Relaxed structures: La2PbSnO6

One point defect at a time was put into La2PbSnO6: O vacancy; La vacancy. The perfect cell has 30 atoms. Its lattice was held, and the atoms relaxed.

A neutral O vacancy in La2PbSnO6 (R-3), 30-atom cell, relaxed in PBE (VASP):
29
Lattice="-6.2204 0 0 3.1102 -5.387 0 0 0 14.8361" pbc="T T T"
Sn 2.993 -5.368 0.005
O -1.901 -0.041 1.186
O -2.532 -3.943 1.339
O 0.579 -1.459 1.326
La -0.25 -3.644 1.734
Pb -3.397 -1.801 2.48
La -0.316 -0.046 3.314
O -1.072 -5.163 3.648
O 1.322 -3.573 3.658
O -1.248 -2.135 3.798
Sn -0.258 -3.693 5.074
O 1.194 -5.176 6.19
O 1.04 -2.127 6.395
La -2.908 -1.81 6.542
Pb -6.018 -0.16 7.37
La 0.376 -3.655 8.296
O -1.169 -1.834 8.515
O -3.699 -0.421 8.456
O -3.63 -3.294 8.672
Sn -2.906 -1.751 9.865
O -2.184 -0.148 10.993
O -4.64 -1.73 11.15
O -2.103 -3.107 11.228
La -3.016 -5.286 11.532
Pb 0.057 -3.507 12.392
La -3.111 -1.718 13.189
O -0.8 -1.388 13.44
O -3.934 -3.893 13.497
O -1.45 -5.3 13.605

A neutral La vacancy in La2PbSnO6 (R-3), 30-atom cell, spin-polarized, relaxed in PBE (VASP):
29
Lattice="-6.2204 0 0 3.1102 -5.387 0 0 0 14.8361" pbc="T T T"
La 0 -3.591 1.093
O -2.473 -3.814 1.286
O -5.177 -1.338 1.286
O -1.681 -0.235 1.286
Pb -3.11 -1.796 2.44
La 0 0 3.257
O -0.726 -5.144 3.521
O 1.707 -3.444 3.521
O -0.981 -2.186 3.521
Sn 0 -3.591 4.806
O 0.9 -5.007 6.127
O -1.676 -3.663 6.127
O 0.776 -2.104 6.127
La -3.11 -1.796 6.56
Pb 0 0 7.597
La 0 -3.591 8.117
O -3.925 -3.206 8.573
O -1.481 -1.797 8.573
O -3.924 -0.385 8.573
Sn -3.11 -1.796 9.944
O -1.951 -2.907 11.393
O -4.652 -2.244 11.393
O -2.727 -0.237 11.393
Pb 0 -3.591 12.232
La -3.11 -1.796 13.25
O -1.171 -4.983 13.902
O 1.791 -3.91 13.902
O -0.62 -1.881 13.902
Sn 0 0 14.714
